Relaxed structures: K2Cd2STe2

One point defect at a time was put into K2Cd2STe2: Te vacancy; Te interstitial; O interstitial. The perfect cell has 28 atoms. Its lattice was held, and the atoms relaxed.

K2Cd2STe2 (C2/m), relaxed in HSE06:
{"group": "C2/m", "cell": {"a": 14.83, "b": 4.568, "c": 8.316, "beta": 122.12}, "sites": [["Cd", "4i", 0.187, 0, 0.0747], ["K", "4i", 0.0606, 0.5, 0.3036], ["S", "2a", 0, 0, 0], ["Te", "4i", 0.1868, 0, 0.7216]]}

A neutral Te vacancy in K2Cd2STe2 (C2/m), 28-atom cell, relaxed in HSE06:
27
Lattice="0 9.1362 0 4.4355 -4.5681 -7.0341 -10.3946 -4.5681 -7.0629" pbc="T T T"
K -6.619 -6.852 -12.065
K -6.51 -2.284 -11.899
K -2.58 -4.427 -9.218
K -2.58 -0.141 -9.218
Te -6.358 -4.57 -8.965
Te -6.358 0.002 -8.965
Te 1.009 -2.284 -8.869
Cd -5.231 2.284 -7.648
Cd 1.86 -4.838 -7.504
Cd -5.452 -2.284 -7.456
Cd 1.86 0.27 -7.504
S -2.728 2.284 -7.236
S 4.341 0.062 -7.07
S 4.341 4.506 -7.07
S -3.006 -2.284 -6.9
Cd -0.171 2.284 -6.882
Cd -8.026 0.023 -6.538
Cd -8.026 4.545 -6.538
Cd -0.52 -2.284 -6.391
Te -6.887 2.284 -5.179
Te -7.134 -2.284 -5.075
Te 0.361 0.015 -4.953
K -3.258 0.183 -4.977
K -3.258 4.385 -4.977
Te 0.361 4.553 -4.953
K 0.232 2.284 -2.123
K 0.755 6.852 -2.112

A neutral Te vacancy in K2Cd2STe2 (C2/m), 28-atom cell, relaxed in PBEsol:
27
Lattice="0 9.0068 0 4.3699 -4.5034 -6.9462 -10.1688 -4.5034 -6.9297" pbc="T T T"
K -6.486 -6.755 -11.886
K -6.392 -2.252 -11.742
K -2.485 -4.361 -9.054
K -2.485 -0.143 -9.054
Te -6.237 -4.503 -8.857
Te -6.237 0 -8.857
Te 0.992 -2.252 -8.781
Cd -5.115 2.252 -7.539
Cd 1.817 -4.768 -7.444
Cd 1.817 0.264 -7.444
Cd -5.348 -2.252 -7.338
S -2.644 2.252 -7.104
S 4.271 0.053 -6.992
S 4.271 4.451 -6.992
S -2.925 -2.252 -6.778
Cd -0.123 2.252 -6.777
Cd -7.832 0.026 -6.409
Cd -7.832 4.478 -6.409
Cd -0.461 -2.252 -6.285
Te -6.688 2.252 -5.056
Te -6.962 -2.252 -4.936
Te 0.402 0.028 -4.855
K -3.205 0.171 -4.881
K -3.205 4.333 -4.881
Te 0.402 4.475 -4.855
K 0.283 2.252 -2.083
K 0.767 6.755 -2.069

A neutral Te vacancy in K2Cd2STe2 (C2/m), 28-atom cell, relaxed in r2SCAN:
27
Lattice="0 9.1119 0 4.3789 -4.556 -7.0029 -10.3071 -4.556 -7.06" pbc="T T T"
K -6.61 -6.834 -12.034
K -6.512 -2.278 -11.883
K -2.545 -4.411 -9.185
K -2.545 -0.145 -9.185
Te -6.319 -4.556 -8.983
Te -6.319 0 -8.983
Te 0.976 -2.278 -8.867
Cd -5.196 2.278 -7.653
Cd 1.812 -4.826 -7.502
Cd -5.426 -2.278 -7.454
Cd 1.812 0.27 -7.502
S -2.709 2.278 -7.203
S 4.284 0.058 -7.043
S 4.284 4.498 -7.043
S -2.992 -2.278 -6.874
Cd -0.159 2.278 -6.88
Cd -7.951 0.023 -6.522
Cd -7.951 4.533 -6.522
Cd -0.513 -2.278 -6.358
Te -6.815 2.278 -5.152
Te -7.071 -2.278 -5.035
Te 0.354 0.023 -4.916
K -3.284 0.178 -4.948
K -3.284 4.378 -4.948
Te 0.354 4.533 -4.916
K 0.279 2.278 -2.116
K 0.776 6.834 -2.103

A neutral Te interstitial in K2Cd2STe2 (C2/m), 28-atom cell, relaxed in HSE06:
29
Lattice="0 9.1362 0 4.4355 -4.5681 -7.0341 -10.3946 -4.5681 -7.0629" pbc="T T T"
K -6.842 -2.197 -12.222
K -6.35 -6.828 -12.029
Te -4.934 -3.994 -10.163
K -2.52 0.119 -9.227
Te 1.109 -2.251 -9.06
Te -6.394 -0.09 -9.083
Te -7.142 -5.2 -9.005
Te 1.002 2.307 -8.994
K -1.873 -4.473 -8.946
Cd -5.147 -2.289 -7.851
Cd 2.005 -4.523 -7.583
Cd 2.037 0.007 -7.602
Cd -5.469 2.112 -7.557
S -3.036 2.422 -7.08
S -2.816 -2.085 -6.944
Cd -7.926 -0.045 -6.559
Cd -0.394 -2.196 -6.521
Cd -0.604 2.255 -6.509
Cd -8.016 4.46 -6.28
Te -6.725 -2.377 -5.362
Te 0.518 0.089 -5.087
Te 0.416 4.565 -5.132
Te -6.915 2.164 -4.988
K -3.47 4.702 -4.958
K -3.419 0.121 -4.909
K 0.227 6.816 -2.293
K 0.617 2.282 -2.138
S 0.013 0.018 -0.075
S 0.047 4.589 -0.133

A neutral Te interstitial in K2Cd2STe2 (C2/m), 28-atom cell, relaxed in PBEsol:
29
Lattice="0 9.0068 0 4.3699 -4.5034 -6.9462 -10.1688 -4.5034 -6.9297" pbc="T T T"
K -6.677 -2.149 -12.048
K -6.196 -6.723 -11.849
Te -4.718 -3.947 -10.105
K -2.462 0.135 -9.067
Te 1.109 -2.214 -8.974
Te -6.274 -0.119 -8.986
Te -7 -5.065 -8.861
Te 0.968 2.262 -8.884
K -1.776 -4.403 -8.736
Cd -5.03 -2.325 -7.775
Cd 1.971 -4.464 -7.485
Cd 1.994 0.002 -7.48
Cd -5.391 2.083 -7.472
S -2.996 2.41 -6.942
S -2.742 -2.033 -6.814
Cd -0.334 -2.16 -6.425
Cd -7.716 -0.07 -6.447
Cd -0.584 2.19 -6.393
Cd -7.815 4.381 -6.129
Te -6.513 -2.341 -5.235
Te 0.556 0.078 -4.952
Te 0.437 4.486 -5.032
K -3.384 4.652 -4.862
K -3.402 0.125 -4.826
Te -6.745 2.104 -4.831
K 0.214 6.715 -2.268
K 0.623 2.286 -2.114
S 0.036 0.034 -0.118
S 0.053 4.55 -0.129

A neutral Te interstitial in K2Cd2STe2 (C2/m), 28-atom cell, relaxed in r2SCAN:
29
Lattice="0 9.1119 0 4.3789 -4.556 -7.0029 -10.3071 -4.556 -7.06" pbc="T T T"
K -6.828 -2.2 -12.166
K -6.346 -6.804 -11.986
Te -4.869 -4.019 -10.169
K -2.492 0.13 -9.22
Te 1.117 -2.248 -9.061
Te -6.351 -0.095 -9.109
Te -7.141 -5.129 -8.977
Te 0.972 2.293 -8.991
K -1.827 -4.456 -8.917
Cd -5.113 -2.307 -7.869
Cd 1.961 -4.523 -7.554
Cd 1.991 0.008 -7.571
Cd -5.458 2.126 -7.588
S -3.035 2.429 -7.084
S -2.79 -2.071 -6.954
Cd -0.38 -2.193 -6.503
Cd -7.841 -0.046 -6.546
Cd -0.62 2.239 -6.485
Cd -7.944 4.444 -6.218
Te -6.637 -2.36 -5.331
Te 0.388 4.547 -5.087
Te 0.49 0.087 -5.038
Te -6.815 2.15 -4.953
K -3.455 4.693 -4.956
K -3.439 0.119 -4.921
K 0.214 6.79 -2.284
K 0.607 2.279 -2.118
S 0.016 0.01 -0.05
S 0.05 4.588 -0.112

A neutral O interstitial in K2Cd2STe2 (C2/m), 28-atom cell, relaxed in HSE06:
29
Lattice="0 9.1362 0 4.4355 -4.5681 -7.0341 -10.3946 -4.5681 -7.0629" pbc="T T T"
Cd -4.079 -4.551 -12.598
Cd -4.108 0.017 -12.28
K -6.829 -6.674 -12.141
K -6.829 -2.429 -12.141
O -5.632 -4.551 -10.964
Te -5.72 0.017 -9.657
K -2.455 -4.551 -9.207
Te -6.308 -4.551 -9.139
K -2.145 0.017 -9.078
Te 1.094 -2.305 -9.002
Te 1.094 2.338 -9.002
Cd -5.359 -2.148 -7.806
Cd -5.359 2.182 -7.806
Cd 2.102 0.017 -7.678
Cd 2.085 -4.551 -7.495
S -10.295 -4.551 -7.05
S -2.939 -2.28 -7.045
S -2.939 2.313 -7.045
Cd -0.498 -2.299 -6.547
Cd -0.498 2.333 -6.547
Te -6.835 -2.252 -5.3
Te -6.835 2.286 -5.3
Te 0.503 0.017 -5.152
Te 0.458 4.585 -5.052
K -3.372 0.017 -4.92
K -3.419 4.585 -4.948
K 0.728 2.204 -2.109
K 0.728 6.966 -2.109
S 0.137 4.585 -0.302

A neutral O interstitial in K2Cd2STe2 (C2/m), 28-atom cell, relaxed in PBEsol:
29
Lattice="0 9.0068 0 4.3699 -4.5034 -6.9462 -10.1688 -4.5034 -6.9297" pbc="T T T"
Cd -3.94 -4.487 -12.372
K -6.659 -6.592 -11.995
K -6.659 -2.382 -11.995
Cd -4.001 0.016 -12.021
O -5.558 -4.487 -10.818
Te -5.653 0.017 -9.502
K -2.394 -4.487 -9.051
Te -6.238 -4.487 -8.975
Te 1.097 -2.277 -8.916
K -2.075 0.016 -8.92
Te 1.097 2.309 -8.915
Cd -5.27 -2.125 -7.666
Cd -5.27 2.159 -7.666
Cd 2.087 0.016 -7.579
Cd 2.086 -4.487 -7.405
S -10.015 -4.487 -6.952
S -2.871 -2.251 -6.925
S -2.871 2.283 -6.925
Cd -0.444 -2.273 -6.462
Cd -0.444 2.306 -6.462
Te -6.647 -2.227 -5.14
Te 0.532 0.016 -5.065
Te -6.647 2.259 -5.139
Te 0.504 4.52 -4.956
K -3.344 4.52 -4.856
K -3.307 0.016 -4.846
K 0.753 2.179 -2.111
K 0.753 6.86 -2.111
S 0.174 4.52 -0.319

A neutral O interstitial in K2Cd2STe2 (C2/m), 28-atom cell, relaxed in r2SCAN:
29
Lattice="0 9.1119 0 4.3789 -4.556 -7.0029 -10.3071 -4.556 -7.06" pbc="T T T"
Cd -4.037 -4.539 -12.549
Cd -4.11 0.017 -12.193
K -6.782 -6.655 -12.119
K -6.782 -2.424 -12.119
O -5.605 -4.539 -10.934
Te -5.756 0.017 -9.617
K -2.489 -4.539 -9.207
Te -6.321 -4.539 -9.111
K -2.121 0.017 -9.073
Te 1.096 -2.299 -9.006
Te 1.096 2.332 -9.006
Cd -5.352 -2.149 -7.775
Cd -5.352 2.182 -7.775
Cd 2.082 0.017 -7.656
Cd 2.068 -4.539 -7.475
S -10.172 -4.539 -7.053
S -2.927 -2.271 -7.052
S -2.927 2.305 -7.052
Cd -0.493 -2.298 -6.539
Cd -0.493 2.331 -6.539
Te -6.756 -2.256 -5.232
Te -6.756 2.289 -5.232
Te 0.486 0.017 -5.125
Te 0.447 4.573 -5.019
K -3.377 0.017 -4.921
K -3.414 4.573 -4.946
K 0.726 2.204 -2.131
K 0.726 6.942 -2.131
S 0.172 4.573 -0.297
